CsIBr2 (P63/mmc)

CsIBr2 was derived from KIBr2 (P63/mmc) by replacing K by Cs.

How was it computed?
Our DFT code relaxed the cell in r2SCAN, with our DFT code's soft PAW datasets, plane waves to 500 eV, Gaussian smearing of 0.02 eV. A copy was also relaxed with the hybrid HSE06 (VASP) and PBEsol (our DFT code).

Computing times, on virtual CPUs of a shared AMD EPYC server
Method | k-points | One run
r2SCAN (our DFT code) | 6×6×2 | 44 s on 1 CPU
PBEsol (our DFT code) | 6×6×2 | 24 s on 1 CPU
SCAN (VASP) | 6×6×2 | not given
DD-RSH-CAM (VASP) | 3×3×1 | not given
HSE06 (VASP) | 4×4×1 | not given
One run is the wall time to compute the 8-atom cell from scratch, at fixed geometry with those k-points, plus any analysis of its bands, orbitals and charges, which differs between methods. One run of DD-RSH-CAM (VASP) leaves out the run for its permittivity. Semilocal runs correct the energies, forces and stresses of HSE06 (VASP) for a coarse k-mesh, and a single run's time leaves them out.

Spin-orbit coupling is left out of the properties listed below, though the crystal holds I. The formation energy's elemental references include the Br2 molecule and the I2 molecule. The HSE06 k-mesh is coarse, which can put its gap about 0.05 eV off.

Where are the atoms?
The crystal is hexagonal (P63/mmc). Its primitive cell in fractional coordinates:
a, b, c = 6.012, 6.012, 15.794 Å; α, β, γ = 90°, 90°, 120°
Cs 0 0 0
Cs 0 0 0.5
Br 0.3333 0.6667 0.0773
Br 0.6667 0.3333 0.9227
Br 0.6667 0.3333 0.5773
Br 0.3333 0.6667 0.4227
I 0.3333 0.6667 0.25
I 0.6667 0.3333 0.75

What does the calculation predict?
Property | r2SCAN | HSE06 | PBEsol
Band gap (eV) | 2.39 | 3.23 | 2.06
Formation energy (eV/atom) | −1.223 | −1.126 | −1.146
Volume per atom (Å³) | 61.79 | 62.61 | 58.99
Mean static permittivity | 5.5 | n/a | 5.6
Harmonic-mean electron mass (m_e) | 1.204 | 0.907 | 0.995

In r2SCAN the gap is direct; the valence edge is mainly I p and Br p; the conduction edge is mainly I p and Br p. The hybrid DD-RSH-CAM in the program VASP disagrees on the band gap, giving 5.20 eV. LDA in the program VASP disagrees on the volume per atom, giving 54.59 Å³.

What is known of its stability?
At 0 K, r2SCAN finds a vibration that is very soft or unstable.